Computed properties of Pd5Au2Sb (I4/mmm)

The starting structure is a calculated one from the Alexandria database (agm005844471).

The geometry is from r2SCAN (our DFT code, 500 eV cutoff) under symmetry constraints. Single-point runs followed with the hybrid HSE06 (our DFT code). Values from PBEsol (our DFT code) follow a separate relaxation.

Computing times, on virtual CPUs of a shared AMD EPYC server
Method | k-points | One run
r2SCAN (our DFT code) | 9×9×9 | 74 s on 1 CPU
r2SCAN (VASP) | 9×9×9 | not given
PBEsol (our DFT code) | 9×9×9 | 45 s on 1 CPU
v2-sregTM (VASP) | 9×9×9 | not given
HSE06 (our DFT code) | 9×9×9 | 47 s on 16 CPUs
One run is the wall time to compute the 8-atom cell from scratch, at fixed geometry with those k-points, plus any analysis of its bands, orbitals and charges, which differs between methods.

HSE06 tends to make a metal's bands too wide and its moments too large, so a GGA is often nearer to measurement. The density of states is a broadened average over interpolated bands, and can be 20% or more from the value at the Fermi level itself.

The crystal is tetragonal (I4/mmm). Its primitive cell in JSON:
{"lattice_angstrom": [[0.0, -4.1296, 0.0], [-4.1296, 0.0, 0.0], [-2.0648, -2.0648, -7.5787]], "species": ["Pd", "Pd", "Pd", "Pd", "Pd", "Sb", "Au", "Au"], "fractional": [[0.0, 0.0, 0.0], [0.622, 0.122, 0.7561], [0.378, 0.878, 0.2439], [0.122, 0.622, 0.7561], [0.878, 0.378, 0.2439], [0.5, 0.5, 0.0], [0.2488, 0.2488, 0.5024], [0.7512, 0.7512, 0.4976]]}

Property | Method and value
Formation energy (eV/atom) | r2SCAN gives −0.280, PBEsol gives −0.278
Volume per atom (Å³) | r2SCAN gives 16.16, PBEsol gives 15.75
Bulk modulus (GPa) | PBEsol gives 185
Density of states at E_F (states/eV per atom) | r2SCAN gives 0.40, HSE06 gives 0.32, PBEsol gives 0.43
Shear modulus (GPa) | PBEsol gives 45
Debye temperature from elasticity (K) | PBEsol gives 243

It has no band gap in r2SCAN. It has none in HSE06 either.

At 0 K, PBEsol finds no imaginary vibration at the zone centre.